Relaxed structures: GaSn

Biaxial strain was applied to GaSn in the (001) plane. Positive strain is tensile. The atoms and the rest of the lattice relaxed, so that the only stress is the imposed one.

GaSn (Imm2), unstable to distortion according to a learned potential, relaxed in PBE:
{"group": "Imm2", "cell": {"a": 5.478, "b": 16.685, "c": 3.137}, "sites": [["Ga", "2a", 0, 0, 0.9254], ["Ga", "4d", 0, 0.1398, 0.3782], ["Sn", "2b", 0, 0.5, 0.9976], ["Sn", "4d", 0, 0.3113, 0.0353]]}

GaSn (Imm2), -1% biaxial strain in the (001) plane, relaxed in PBE:
{"group": "Imm2", "cell": {"a": 5.422, "b": 16.513, "c": 3.16}, "sites": [["Ga", "2b", 0, 0.5, 0.9227], ["Ga", "4d", 0, 0.3612, 0.381], ["Sn", "2a", 0, 0, 0.9765], ["Sn", "4d", 0, 0.1896, 0.0444]]}

GaSn (Imm2), +1% biaxial strain in the (001) plane, relaxed in PBE:
{"group": "Imm2", "cell": {"a": 5.532, "b": 16.846, "c": 3.106}, "sites": [["Ga", "2a", 0, 0, 0.9302], ["Ga", "4d", 0, 0.141, 0.3797], ["Sn", "2b", 0, 0.5, 0.0152], ["Sn", "4d", 0, 0.3127, 0.0226]]}

GaSn (Imm2), +2% biaxial strain in the (001) plane, relaxed in PBE:
{"group": "Imm2", "cell": {"a": 5.587, "b": 17.013, "c": 3.076}, "sites": [["Ga", "2a", 0, 0, 0.9328], ["Ga", "4d", 0, 0.1417, 0.3852], ["Sn", "2b", 0, 0.5, 0.018], ["Sn", "4d", 0, 0.3138, 0.0144]]}

GaSn (Imm2), +2% biaxial strain in the (001) plane, other dimensions held, relaxed in PBE:
{"group": "Imm2", "cell": {"a": 5.587, "b": 17.013, "c": 3.138}, "sites": [["Ga", "2a", 0, 0, 0.0703], ["Ga", "4d", 0, 0.1407, 0.6174], ["Sn", "2b", 0, 0.5, 0.9878], ["Sn", "4d", 0, 0.3128, 0.9785]]}
